Relaxed structures: PbTe

One point defect at a time was put into strained PbTe: Te vacancy; Pb vacancy. The perfect cell has 32 atoms. Its lattice was held, and the atoms relaxed.

PbTe (I4/mmm), under +1% of biaxial strain in the (001) plane, relaxed in PBEsol (VASP):
{"group": "I4/mmm", "cell": {"a": 4.602, "c": 6.439}, "sites": [["Pb", "2b", 0, 0, 0.5], ["Te", "2a", 0, 0, 0]]}

PbTe (I4/mmm), under +1% of biaxial strain in the (001) plane, relaxed in LDA (CP2K):
{"group": "I4/mmm", "cell": {"a": 4.602, "c": 6.344}, "sites": [["Pb", "2b", 0, 0, 0.5], ["Te", "2a", 0, 0, 0]]}

A neutral Te vacancy in PbTe (I4/mmm), under +1% of biaxial strain in the (001) plane, 32-atom cell, relaxed in PBEsol (VASP):
31
Lattice="0 -9.2039 6.4388 0 -9.2039 -6.4388 9.2039 0 6.4388" pbc="T T T"
Pb 0.284 -9.205 -3.663
Te 0.007 -13.847 0.006
Te 4.534 -13.817 -0.033
Te 4.571 -9.205 0.008
Te 0.007 -4.564 0.006
Te 4.534 -4.594 -0.033
Pb 2.264 -11.44 0.091
Pb 2.264 -6.971 0.091
Pb 0.053 -9.205 3
Te 2.332 -16.103 3.231
Pb 0.064 -13.801 3.243
Pb 4.712 -13.737 3.162
Te 6.942 -11.481 3.205
Pb 4.67 -9.205 3.235
Te 6.942 -6.93 3.205
Pb 4.712 -4.673 3.162
Pb 0.064 -4.61 3.243
Te 2.332 -2.307 3.231
Te 6.901 -2.32 3.206
Te 2.3 -11.492 3.261
Te 2.3 -6.919 3.261
Pb 6.935 -11.642 6.446
Te 9.145 -9.205 6.407
Pb 6.935 -6.769 6.446
Pb 6.728 -15.894 6.453
Te 4.617 -9.205 6.453
Pb 6.728 -2.517 6.453
Pb 2.1 -11.03 6.598
Pb 2.1 -7.381 6.598
Te 6.901 -6.887 9.645
Pb 4.686 -9.205 9.693

A neutral Te vacancy in PbTe (I4/mmm), under +1% of biaxial strain in the (001) plane, 32-atom cell, relaxed in LDA (CP2K):
31
Lattice="0 -9.2039 6.3443 0 -9.2039 -6.3443 9.2039 0 6.3443" pbc="T T T"
Pb 0.359 -9.205 -3.605
Te 4.512 -13.804 -0.025
Te 4.511 -9.205 0.011
Te 4.512 -4.606 -0.025
Pb 2.282 -11.375 0.099
Pb 2.282 -7.035 0.099
Pb 0.095 -9.205 2.978
Pb 4.776 -13.737 3.116
Pb 4.776 -4.674 3.116
Te 2.302 -16.101 3.175
Te 6.856 -16.087 3.156
Pb 0.17 -13.796 3.184
Te 2.253 -11.495 3.197
Te 6.887 -11.484 3.159
Pb 4.774 -9.205 3.187
Te 2.253 -6.916 3.197
Te 6.887 -6.927 3.159
Pb 0.17 -4.614 3.184
Te 2.302 -2.31 3.175
Te 6.856 -2.324 3.156
Pb 6.711 -15.821 6.347
Te 9.137 -13.832 6.336
Te 9.111 -9.205 6.346
Te 9.137 -4.579 6.336
Pb 6.711 -2.59 6.347
Pb 6.943 -11.689 6.353
Te 4.57 -9.205 6.363
Pb 6.943 -6.722 6.353
Pb 2.105 -10.957 6.516
Pb 2.105 -7.454 6.516
Pb 4.78 -9.205 9.545

A neutral Pb vacancy in PbTe (I4/mmm), under +1% of biaxial strain in the (001) plane, 32-atom cell, spin-polarized, relaxed in PBEsol (VASP):
{"group": "I4/mmm", "cell": {"a": 13.016, "c": 12.878}, "sites": [["Pb", "2a", 0, 0, 0], ["Pb", "4c", 0, 0.5, 0], ["Pb", "8h", 0.2474, 0.2474, 0.5], ["Pb", "16n", 0, 0.2477, 0.252], ["Te", "4d", 0, 0.5, 0.25], ["Te", "4e", 0, 0, 0.2487], ["Te", "8f", 0.25, 0.25, 0.25], ["Te", "8i", 0, 0.2499, 0], ["Te", "8j", 0, 0.2527, 0.5]]}

A neutral Pb vacancy in PbTe (I4/mmm), under +1% of biaxial strain in the (001) plane, 32-atom cell, spin-polarized, relaxed in LDA (CP2K):
{"group": "I4/mmm", "cell": {"a": 13.016, "c": 12.689}, "sites": [["Pb", "2a", 0, 0, 0], ["Pb", "4c", 0, 0.5, 0], ["Pb", "8h", 0.2473, 0.2473, 0.5], ["Pb", "16n", 0, 0.2477, 0.2517], ["Te", "4d", 0, 0.5, 0.25], ["Te", "4e", 0, 0, 0.249], ["Te", "8f", 0.25, 0.25, 0.25], ["Te", "8i", 0, 0.2499, 0], ["Te", "8j", 0, 0.2557, 0.5]]}
